Cubic V6Co16GeSi6 from first principles

The starting structure is that of Ta6Co16Ge7 (Fm-3m), with Ta replaced by V, and the Ge on one of its sites replaced by Si.

Method
VASP relaxed the atoms and the lattice in PBE, with PBE PAW potentials (Si, V_pv, Co, Ge_d), a 520 eV cutoff, Gaussian smearing of 0.1 eV and 4×4×4 k-points along the computed cell's own vectors. The spins are collinear and spin–orbit coupling is left out, so no moment has an orbital part. An atom's moment is the part within a sphere round it, so the atoms' moments needn't add up to the cell's.

Computing times, on virtual CPUs of a shared Intel Xeon server
Method | k-points | Work | Runs | Total CPU time
PBE (VASP) | 4×4×4 | 1 cell of 29 atoms, relaxed | 2 | 64 min
A total includes any relaxation, mostly from another method's geometry, and further runs for band edges, spin states, other properties or references, whose cells and meshes can differ.

The PBE formation energy is against the pure elements, each relaxed by the same method, and has no fitted corrections. In a test on known compounds, such values lay typically 0.05 eV per atom from measured enthalpies, and over 0.18 in one case of ten. It doesn't show whether the crystal is stable against other compounds.

Results
Net spin moment of the 29-atom cell: PBE gives 0.00 μB
Formation energy: PBE gives −0.380 eV/atom
Volume: PBE gives 11.44 Å³ per atom

In PBE the state given has no atom with a moment of 0.1 μB or more, and no gap or one of under 0.1 eV. Its spins started with sizes of 2.5 μB on V and 2.5 μB on Co. The crystal was relaxed from a start with parallel spins. No antiparallel start was tried, and one might keep its moments. The relaxation kept the symmetry of the atoms and their starting spins. Any distortions of under 0.02 Å were then averaged out.

Structure
The crystal is cubic (Fm-3m). Its 29-atom cell in extended XYZ format, in Å:
29
Lattice="0 5.4953 5.4953 5.4953 0 5.4953 5.4953 5.4953 0" pbc="T T T"
Si 2.748 2.748 5.495
Si 2.748 0 2.748
Si 2.748 5.495 2.748
Si 2.748 2.748 0
Si 5.495 2.748 2.748
Si 0 2.748 2.748
V 3.317 5.495 5.495
V 5.495 7.674 5.495
V 7.674 5.495 5.495
V 5.495 3.317 5.495
V 5.495 5.495 3.317
V 5.495 5.495 7.674
Co 9.667 9.667 9.667
Co 3.716 7.274 7.274
Co 4.172 4.172 1.323
Co 3.716 3.716 7.274
Co 7.274 7.274 3.716
Co 7.274 7.274 7.274
Co 3.716 3.716 3.716
Co 6.818 6.818 9.667
Co 7.274 3.716 7.274
Co 1.323 1.323 1.323
Co 6.818 9.667 6.818
Co 1.323 4.172 4.172
Co 4.172 1.323 4.172
Co 3.716 7.274 3.716
Co 9.667 6.818 6.818
Co 7.274 3.716 3.716
Ge 0 0 0

Spin moments in μB, in the same order of atoms:
PBE: 0.00 0.00 0.00 0.00 0.00 0.00 0.00 0.00 0.00 0.00 0.00 0.00 0.00 0.00 0.00 0.00 0.00 0.00 0.00 0.00 0.00 0.00 0.00 0.00 0.00 0.00 0.00 0.00 0.00